Monoclinic ScTl2GaSe4 from first principles

The starting structure is that of ScAgSe2 (P-3m1), with Ag replaced by Tl and half of the Sc replaced by Ga in one ordered arrangement.

The geometry is from PBEsol (VASP, 450 eV cutoff) under symmetry constraints. Values from the machine-learned potential PET-OMat-S follow a separate relaxation.

Computing times, on virtual CPUs of a shared server
Method | k-points | One run
PBEsol (VASP) | 5×10×6 | 3.3 min on 4 CPUs
PET-OMat-S | n/a | under 1 s on 1 CPU
One run is the wall time to compute the 8-atom cell from scratch, at fixed geometry with those k-points, plus any analysis of its bands, orbitals and charges, which differs between methods.

A machine-learned potential finds that this structure, once disturbed, distorts and gains at least 19 meV per atom.

The crystal is monoclinic, P2/m (No. 10), with a = 6.786 Å, b = 3.836 Å, c = 7.569 Å, β = 90.7°. Its sites are Sc 1a (0, 0, 0); Ga 1e (1/2, 1/2, 0); Se 2n (0.173, 1/2, 0.195), 2m (0.660, 0, 0.190); Tl 1c (0, 0, 1/2), 1h (1/2, 1/2, 1/2). Ga has 6 Se at 2.63 to 2.68 Å.

At 0 K, PET-OMat-S finds it unstable, with imaginary vibration at the zone centre (down to 29i cm⁻¹).

Property | Method and value
Formation energy (eV/atom) | PBEsol gives −0.796, PET-OMat-S gives −0.814
Volume per atom (Å³) | PBEsol gives 24.62, PET-OMat-S gives 26.35
Bulk modulus (GPa) | PET-OMat-S gives 42

It has no band gap in PBEsol.